Relaxed structures: Zn7S4Se3

One point defect at a time was put into Zn7S4Se3: Se-on-S antisite (site 1 of 2); S vacancy (site 2 of 2). The perfect cell has 28 atoms. Its lattice was held, and the atoms relaxed.

Zn7S4Se3 (R3), relaxed in HSE06:
{"group": "R3", "cell": {"a": 10.367, "c": 9.6}, "sites": [["S", "3a", 0, 0, 0.3861], ["S", "9b", 0.0466, 0.81, 0.0617], ["Se", "9b", 0.1428, 0.427, 0.3928], ["Zn", "3a", 0, 0, 0.1397], ["Zn", "9b", 0.0495, 0.8046, 0.8165], ["Zn", "9b", 0.1522, 0.4313, 0.137]]}

Zn7S4Se3 (R3), relaxed in PBEsol:
{"group": "R3", "cell": {"a": 10.238, "c": 9.481}, "sites": [["S", "3a", 0, 0, 0.3857], ["S", "9b", 0.0466, 0.8101, 0.0619], ["Se", "9b", 0.1429, 0.427, 0.3928], ["Zn", "3a", 0, 0, 0.1395], ["Zn", "9b", 0.0496, 0.8043, 0.8169], ["Zn", "9b", 0.1527, 0.4315, 0.1366]]}

Zn7S4Se3 (R3), relaxed in r2SCAN+D4:
{"group": "R3", "cell": {"a": 10.263, "c": 9.505}, "sites": [["S", "3a", 0, 0, 0.3858], ["S", "9b", 0.0466, 0.8101, 0.0619], ["Se", "9b", 0.1429, 0.427, 0.3928], ["Zn", "3a", 0, 0, 0.1395], ["Zn", "9b", 0.0496, 0.8045, 0.8168], ["Zn", "9b", 0.1525, 0.4314, 0.1368]]}

A neutral Se-on-S antisite (site 1 of 2) in Zn7S4Se3 (R3), 28-atom cell, relaxed in HSE06:
28
Lattice="0 -5.9852 -6.4001 5.1833 -2.9926 6.4001 -5.1833 -2.9926 6.4001" pbc="T T T"
Zn -0.007 -5.98 -5.05
S -0.015 -6.004 -2.691
Zn 2.13 -5.574 -1.859
Zn -1.484 -4.358 -1.89
Se -0.723 -8.149 0.557
Se 2.228 -5.555 0.588
Se -1.49 -4.261 0.557
Zn 1.526 -7.745 1.448
Zn -2.285 -6.431 1.351
Zn 0.759 -3.79 1.435
Se -1.493 -10.276 3.764
S 1.49 -7.693 3.797
Se -2.21 -6.403 3.792
Se 4.434 -5.14 3.764
S 0.758 -3.85 3.787
Se -2.962 -2.533 3.776
Zn -0.664 -2.131 4.51
Zn 0.746 -9.758 4.63
Zn 0.079 -5.969 4.567
Zn 2.904 -3.436 4.643
Zn -3.712 -4.689 4.67
S 0.013 -5.981 6.922
S 0.726 -9.847 6.976
S -3.725 -4.689 7.013
S 2.972 -3.411 6.995
Zn -0.655 -8.093 7.711
Zn 2.166 -5.496 7.726
Zn -1.505 -4.36 7.71

A neutral Se-on-S antisite (site 1 of 2) in Zn7S4Se3 (R3), 28-atom cell, relaxed in PBEsol:
28
Lattice="0 -5.911 -6.321 5.1191 -2.9555 6.321 -5.1191 -2.9555 6.321" pbc="T T T"
Zn -0.007 -5.905 -4.989
S -0.016 -5.93 -2.662
Zn -1.465 -4.308 -1.869
Zn 2.1 -5.507 -1.838
Se -1.471 -4.207 0.55
Se -0.713 -8.048 0.55
Se 2.201 -5.487 0.581
Zn -2.26 -6.353 1.334
Zn 1.509 -7.651 1.436
Zn 0.75 -3.741 1.421
Se -1.473 -10.15 3.716
Se -2.182 -6.323 3.747
Se 4.379 -5.077 3.716
S 0.749 -3.802 3.741
Se -2.926 -2.501 3.73
S 1.472 -7.597 3.752
Zn 0.082 -5.894 4.509
Zn -0.653 -2.104 4.451
Zn 0.736 -9.633 4.577
Zn -3.667 -4.63 4.617
Zn 2.865 -3.395 4.59
S 0.013 -5.906 6.833
S 0.715 -9.727 6.891
S -3.681 -4.63 6.929
S 2.936 -3.368 6.91
Zn -0.643 -7.99 7.611
Zn 2.136 -5.425 7.628
Zn -1.487 -4.31 7.611

A neutral Se-on-S antisite (site 1 of 2) in Zn7S4Se3 (R3), 28-atom cell, relaxed in r2SCAN:
28
Lattice="0 -5.9466 -6.3588 5.1499 -2.9733 6.3588 -5.1499 -2.9733 6.3588" pbc="T T T"
Zn -0.007 -5.941 -5.018
S -0.016 -5.965 -2.676
Zn -1.475 -4.332 -1.879
Zn 2.114 -5.538 -1.847
Se -0.717 -8.098 0.553
Se 2.214 -5.519 0.585
Se -1.481 -4.234 0.553
Zn -2.271 -6.391 1.342
Zn 1.517 -7.696 1.441
Zn 0.753 -3.764 1.428
Se -1.484 -10.211 3.74
Se 4.406 -5.107 3.739
S 1.48 -7.643 3.773
Se -2.195 -6.361 3.768
S 0.753 -3.825 3.763
Se -2.943 -2.515 3.751
Zn 0.08 -5.93 4.537
Zn -0.658 -2.116 4.479
Zn 0.74 -9.693 4.602
Zn -3.688 -4.657 4.642
Zn 2.884 -3.416 4.615
S 0.721 -9.784 6.931
S 0.014 -5.942 6.877
S -3.702 -4.658 6.969
S 2.953 -3.388 6.95
Zn -0.648 -8.04 7.66
Zn 2.151 -5.459 7.675
Zn -1.495 -4.334 7.659

A neutral Se-on-S antisite (site 1 of 2) in Zn7S4Se3 (R3), 28-atom cell, relaxed in r2SCAN+D4:
28
Lattice="0 -5.9256 -6.3364 5.1317 -2.9628 6.3364 -5.1317 -2.9628 6.3364" pbc="T T T"
Zn -0.007 -5.919 -5.001
S -0.016 -5.944 -2.667
Zn -1.469 -4.317 -1.873
Zn 2.106 -5.519 -1.841
Se -0.714 -8.069 0.551
Se 2.206 -5.5 0.583
Se -1.475 -4.218 0.551
Zn -2.264 -6.369 1.337
Zn 1.512 -7.669 1.437
Zn 0.751 -3.751 1.423
Se -1.478 -10.175 3.726
Se 4.39 -5.089 3.725
Se -2.933 -2.506 3.738
S 1.475 -7.616 3.76
Se -2.187 -6.339 3.755
S 0.75 -3.812 3.75
Zn 0.081 -5.909 4.521
Zn -0.655 -2.109 4.463
Zn 0.737 -9.658 4.587
Zn -3.675 -4.641 4.627
Zn 2.873 -3.404 4.6
S 0.718 -9.75 6.907
S 0.013 -5.921 6.852
S -3.689 -4.641 6.945
S 2.943 -3.376 6.926
Zn -0.646 -8.011 7.632
Zn 2.143 -5.439 7.648
Zn -1.49 -4.319 7.631

A neutral S vacancy (site 2 of 2) in Zn7S4Se3 (R3), 28-atom cell, relaxed in HSE06:
{"group": "R3", "cell": {"a": 10.367, "c": 19.2}, "sites": [["S", "3a", 0, 0, 0.6949], ["S", "9b", 0.1414, 0.428, 0.6968], ["S", "9b", 0.1449, 0.4188, 0.2004], ["Se", "9b", 0.0508, 0.8134, 0.3638], ["Se", "9b", 0.0586, 0.8062, 0.8646], ["Zn", "3a", 0, 0, 0.0463], ["Zn", "3a", 0, 0, 0.571], ["Zn", "9b", 0.041, 0.8556, 0.2357], ["Zn", "9b", 0.0518, 0.816, 0.7365], ["Zn", "9b", 0.1396, 0.4164, 0.5718], ["Zn", "9b", 0.1421, 0.4232, 0.0786]]}

A neutral S vacancy (site 2 of 2) in Zn7S4Se3 (R3), 28-atom cell, relaxed in PBEsol:
{"group": "R3", "cell": {"a": 10.238, "c": 18.963}, "sites": [["S", "3a", 0, 0, 0.6948], ["S", "9b", 0.1408, 0.4277, 0.697], ["S", "9b", 0.1452, 0.4173, 0.2009], ["Se", "9b", 0.0506, 0.8137, 0.3632], ["Se", "9b", 0.0592, 0.8053, 0.8647], ["Zn", "3a", 0, 0, 0.0473], ["Zn", "3a", 0, 0, 0.5708], ["Zn", "9b", 0.0399, 0.8604, 0.2349], ["Zn", "9b", 0.052, 0.8162, 0.7363], ["Zn", "9b", 0.14, 0.4162, 0.572], ["Zn", "9b", 0.1419, 0.4232, 0.0791]]}

A neutral S vacancy (site 2 of 2) in Zn7S4Se3 (R3), 28-atom cell, relaxed in r2SCAN:
{"group": "R3", "cell": {"a": 10.3, "c": 19.076}, "sites": [["S", "3a", 0, 0, 0.6949], ["S", "9b", 0.1412, 0.428, 0.6969], ["S", "9b", 0.145, 0.4179, 0.2007], ["Se", "9b", 0.0508, 0.8136, 0.3636], ["Se", "9b", 0.0592, 0.8059, 0.8646], ["Zn", "3a", 0, 0, 0.0459], ["Zn", "3a", 0, 0, 0.5709], ["Zn", "9b", 0.0397, 0.8592, 0.2355], ["Zn", "9b", 0.0519, 0.8161, 0.7364], ["Zn", "9b", 0.1399, 0.416, 0.5718], ["Zn", "9b", 0.1421, 0.4232, 0.0789]]}

A neutral S vacancy (site 2 of 2) in Zn7S4Se3 (R3), 28-atom cell, relaxed in r2SCAN+D4:
{"group": "R3", "cell": {"a": 10.263, "c": 19.009}, "sites": [["S", "3a", 0, 0, 0.6949], ["S", "9b", 0.1411, 0.4279, 0.6972], ["S", "9b", 0.1452, 0.4177, 0.2008], ["Se", "9b", 0.0507, 0.8136, 0.3632], ["Se", "9b", 0.0594, 0.8058, 0.8647], ["Zn", "3a", 0, 0, 0.0468], ["Zn", "3a", 0, 0, 0.5708], ["Zn", "9b", 0.0396, 0.8602, 0.2349], ["Zn", "9b", 0.0517, 0.816, 0.7364], ["Zn", "9b", 0.1402, 0.4159, 0.572], ["Zn", "9b", 0.1421, 0.4234, 0.079]]}
